Relaxed structures: GaAs

Films of GaAs with (001) faces were cut to different thicknesses. Each has the bulk's composition, and bare surfaces. The in-plane lattice was held at the bulk's, and all atoms relaxed.

The (001) surface of GaAs (Pa-3), 3.5 Å film, relaxed in r2SCAN (VASP):
8
Lattice="6.9616 0 0 0 6.9616 0 0 0 14.5666" pbc="T T F"
As 4.21 1.074 6.177
As 6.232 4.555 6.177
Ga 6.121 2.264 7.025
Ga 4.321 5.745 7.025
Ga 2.64 2.264 7.542
Ga 0.84 5.745 7.542
As 0.729 1.074 8.39
As 2.752 4.555 8.39

The (001) surface of GaAs (Pa-3), 3.5 Å film, relaxed in PBE (GPAW):
8
Lattice="7.0687 0 0 0 7.0687 0 0 0 14.5666" pbc="T T F"
As 4.275 1.09 6.131
As 6.328 4.625 6.131
Ga 6.214 2.299 7.029
Ga 4.389 5.833 7.029
Ga 2.68 2.299 7.537
Ga 0.855 5.833 7.537
As 0.741 1.09 8.435
As 2.794 4.625 8.435

The (001) surface of GaAs (Pa-3), 7.1 Å film, relaxed in r2SCAN (VASP):
16
Lattice="6.9616 0 0 0 6.9616 0 0 0 18.1017" pbc="T T F"
As 4.055 1.299 5.928
As 6.388 4.779 5.928
Ga 6.028 2.483 6.634
Ga 4.415 5.964 6.634
Ga 2.945 2.262 7.896
Ga 0.535 5.742 7.896
As 0.677 1.291 7.999
As 2.803 4.772 7.999
As 4.158 2.189 10.103
As 6.284 5.67 10.103
Ga 6.426 1.219 10.205
Ga 4.016 4.7 10.205
Ga 2.547 0.997 11.468
Ga 0.934 4.478 11.468
As 0.574 2.182 12.174
As 2.907 5.663 12.174

The (001) surface of GaAs (Pa-3), 7.1 Å film, relaxed in PBE (GPAW):
16
Lattice="7.0687 0 0 0 7.0687 0 0 0 18.1017" pbc="T T F"
As 4.109 1.314 5.86
As 6.495 4.849 5.86
Ga 6.113 2.518 6.6
Ga 4.49 6.052 6.6
Ga 3.003 2.284 7.879
Ga 0.532 5.818 7.879
As 0.69 1.3 7.985
As 2.844 4.834 7.985
As 4.224 2.234 10.117
As 6.379 5.769 10.117
Ga 6.537 1.25 10.222
Ga 4.066 4.785 10.222
Ga 2.578 1.017 11.502
Ga 0.956 4.551 11.502
As 0.574 2.22 12.242
As 2.96 5.754 12.242

The (001) surface of GaAs (Pa-3), 10.6 Å film, relaxed in r2SCAN (VASP):
24
Lattice="6.9616 0 0 0 6.9616 0 0 0 21.6367" pbc="T T F"
As 4.541 0.973 6.335
As 5.901 4.454 6.335
Ga 2.765 2.245 7.258
Ga 0.716 5.725 7.258
Ga 5.841 2.457 7.79
Ga 4.601 5.938 7.79
As 0.916 1.044 8.155
As 2.565 4.524 8.155
As 4.484 2.491 9.997
As 5.959 5.971 9.997
Ga 2.398 1.091 10.263
Ga 1.082 4.571 10.263
Ga 5.879 1.091 11.374
Ga 4.563 4.571 11.374
As 1.003 2.491 11.64
As 2.478 5.971 11.64
As 4.397 1.044 13.482
As 6.045 4.524 13.482
Ga 2.36 2.457 13.846
Ga 1.121 5.938 13.846
Ga 6.246 2.245 14.379
Ga 4.196 5.725 14.379
As 1.06 0.973 15.302
As 2.421 4.454 15.302

The (001) surface of GaAs (Pa-3), 10.6 Å film, relaxed in PBE (GPAW):
24
Lattice="7.0687 0 0 0 7.0687 0 0 0 21.6367" pbc="T T F"
As 4.61 0.987 6.244
As 5.993 4.521 6.244
Ga 2.807 2.252 7.242
Ga 0.727 5.787 7.242
Ga 5.922 2.502 7.728
Ga 4.681 6.037 7.728
As 0.907 1.047 8.156
As 2.628 4.582 8.156
As 4.53 2.548 9.952
As 6.073 6.082 9.952
Ga 2.418 1.121 10.279
Ga 1.116 4.656 10.279
Ga 5.953 1.121 11.357
Ga 4.65 4.656 11.357
As 0.996 2.548 11.685
As 2.538 6.082 11.685
As 4.441 1.047 13.481
As 6.162 4.582 13.481
Ga 2.388 2.502 13.909
Ga 1.146 6.037 13.909
Ga 6.341 2.252 14.395
Ga 4.262 5.787 14.395
As 1.075 0.987 15.393
As 2.459 4.521 15.393
